Relaxed structures: Ge

A uniaxial stress strained pure Ge along [0001]. Positive strain is tensile. The atoms and the rest of the lattice relaxed, so that the only stress is the imposed one.

Ge (P63/mmc), relaxed in r2SCAN (VASP):
{"group": "P6_3/mmc", "cell": {"a": 4.004, "c": 13.143}, "sites": [["Ge", "4e", 0, 0, 0.0932], ["Ge", "4f", "1/3", "2/3", 0.1559]]}

Ge (P63/mmc), relaxed in LDA (VASP):
{"group": "P6_3/mmc", "cell": {"a": 3.993, "c": 13.097}, "sites": [["Ge", "4e", 0, 0, 0.0932], ["Ge", "4f", "1/3", "2/3", 0.1559]]}

Ge (P63/mmc), relaxed in SOGGA (VASP):
{"group": "P6_3/mmc", "cell": {"a": 3.987, "c": 13.064}, "sites": [["Ge", "4e", 0, 0, 0.0933], ["Ge", "4f", "1/3", "2/3", 0.1558]]}

Ge (P63/mmc), relaxed in LAK (VASP):
{"group": "P6_3/mmc", "cell": {"a": 4.086, "c": 13.422}, "sites": [["Ge", "4e", 0, 0, 0.0932], ["Ge", "4f", "1/3", "2/3", 0.1559]]}

Ge (P63/mmc), +1% uniaxial strain along [0001], relaxed in r2SCAN (VASP):
{"group": "P6_3/mmc", "cell": {"a": 3.999, "c": 13.276}, "sites": [["Ge", "4e", 0, 0, 0.0929], ["Ge", "4f", "1/3", "2/3", 0.1562]]}

Ge (P63/mmc), +1% uniaxial strain along [0001], relaxed in PBEsol (Quantum ESPRESSO):
{"group": "P6_3/mmc", "cell": {"a": 3.999, "c": 13.266}, "sites": [["Ge", "4e", 0, 0, 0.0929], ["Ge", "4f", "1/3", "2/3", 0.1562]]}

Ge (P63/mmc), +1% uniaxial strain along [0001], relaxed in LDA (VASP):
{"group": "P6_3/mmc", "cell": {"a": 3.987, "c": 13.228}, "sites": [["Ge", "4e", 0, 0, 0.0928], ["Ge", "4f", "1/3", "2/3", 0.1563]]}

Ge (P63/mmc), +1% uniaxial strain along [0001], relaxed in SOGGA (VASP):
{"group": "P6_3/mmc", "cell": {"a": 3.982, "c": 13.193}, "sites": [["Ge", "4e", 0, 0, 0.0929], ["Ge", "4f", "1/3", "2/3", 0.1562]]}

Ge (P63/mmc), +1% uniaxial strain along [0001], relaxed in LAK (VASP):
{"group": "P6_3/mmc", "cell": {"a": 4.082, "c": 13.557}, "sites": [["Ge", "4e", 0, 0, 0.0929], ["Ge", "4f", "1/3", "2/3", 0.1562]]}

Ge (P63/mmc), +2% uniaxial strain along [0001], relaxed in r2SCAN (VASP):
{"group": "P6_3/mmc", "cell": {"a": 3.994, "c": 13.408}, "sites": [["Ge", "4e", 0, 0, 0.0926], ["Ge", "4f", "1/3", "2/3", 0.1565]]}

Ge (P63/mmc), +2% uniaxial strain along [0001], relaxed in PBEsol (Quantum ESPRESSO):
{"group": "P6_3/mmc", "cell": {"a": 3.992, "c": 13.398}, "sites": [["Ge", "4e", 0, 0, 0.0924], ["Ge", "4f", "1/3", "2/3", 0.1566]]}

Ge (P63/mmc), +2% uniaxial strain along [0001], relaxed in LDA (VASP):
{"group": "P6_3/mmc", "cell": {"a": 3.98, "c": 13.359}, "sites": [["Ge", "4e", 0, 0, 0.0924], ["Ge", "4f", "1/3", "2/3", 0.1566]]}

Ge (P63/mmc), +2% uniaxial strain along [0001], relaxed in SOGGA (VASP):
{"group": "P6_3/mmc", "cell": {"a": 3.975, "c": 13.324}, "sites": [["Ge", "4e", 0, 0, 0.0925], ["Ge", "4f", "1/3", "2/3", 0.1566]]}

Ge (P63/mmc), +2% uniaxial strain along [0001], relaxed in LAK (VASP):
{"group": "P6_3/mmc", "cell": {"a": 4.08, "c": 13.691}, "sites": [["Ge", "4e", 0, 0, 0.0926], ["Ge", "4f", "1/3", "2/3", 0.1565]]}

Ge (P63/mmc), +3% uniaxial strain along [0001], relaxed in r2SCAN (VASP):
{"group": "P6_3/mmc", "cell": {"a": 3.992, "c": 13.539}, "sites": [["Ge", "4e", 0, 0, 0.0923], ["Ge", "4f", "1/3", "2/3", 0.1568]]}

Ge (P63/mmc), +3% uniaxial strain along [0001], relaxed in PBEsol (Quantum ESPRESSO):
{"group": "P6_3/mmc", "cell": {"a": 3.988, "c": 13.529}, "sites": [["Ge", "4e", 0, 0, 0.0921], ["Ge", "4f", "1/3", "2/3", 0.1569]]}

Ge (P63/mmc), +3% uniaxial strain along [0001], relaxed in LDA (VASP):
{"group": "P6_3/mmc", "cell": {"a": 3.974, "c": 13.49}, "sites": [["Ge", "4e", 0, 0, 0.0921], ["Ge", "4f", "1/3", "2/3", 0.1569]]}

Ge (P63/mmc), +3% uniaxial strain along [0001], relaxed in SOGGA (VASP):
{"group": "P6_3/mmc", "cell": {"a": 3.97, "c": 13.454}, "sites": [["Ge", "4e", 0, 0, 0.0921], ["Ge", "4f", "1/3", "2/3", 0.1569]]}

Ge (P63/mmc), +3% uniaxial strain along [0001], relaxed in LAK (VASP):
{"group": "P6_3/mmc", "cell": {"a": 4.077, "c": 13.825}, "sites": [["Ge", "4e", 0, 0, 0.0924], ["Ge", "4f", "1/3", "2/3", 0.1567]]}

Ge (P63/mmc), +3% uniaxial strain along [0001], other dimensions held, relaxed in r2SCAN (VASP):
{"group": "P6_3/mmc", "cell": {"a": 4.004, "c": 13.539}, "sites": [["Ge", "4e", 0, 0, 0.0924], ["Ge", "4f", "1/3", "2/3", 0.1567]]}

Ge (P63/mmc), +3% uniaxial strain along [0001], other dimensions held, relaxed in PBEsol (Quantum ESPRESSO):
{"group": "P6_3/mmc", "cell": {"a": 4.006, "c": 13.529}, "sites": [["Ge", "4e", 0, 0, 0.0923], ["Ge", "4f", "1/3", "2/3", 0.1567]]}

Ge (P63/mmc), +3% uniaxial strain along [0001], other dimensions held, relaxed in LDA (VASP):
{"group": "P6_3/mmc", "cell": {"a": 3.993, "c": 13.49}, "sites": [["Ge", "4e", 0, 0, 0.0923], ["Ge", "4f", "1/3", "2/3", 0.1567]]}

Ge (P63/mmc), +3% uniaxial strain along [0001], other dimensions held, relaxed in SOGGA (VASP):
{"group": "P6_3/mmc", "cell": {"a": 3.986, "c": 13.454}, "sites": [["Ge", "4e", 0, 0, 0.0923], ["Ge", "4f", "1/3", "2/3", 0.1567]]}

Ge (P63/mmc), +3% uniaxial strain along [0001], other dimensions held, relaxed in LAK (VASP):
{"group": "P6_3/mmc", "cell": {"a": 4.086, "c": 13.825}, "sites": [["Ge", "4e", 0, 0, 0.0925], ["Ge", "4f", "1/3", "2/3", 0.1566]]}
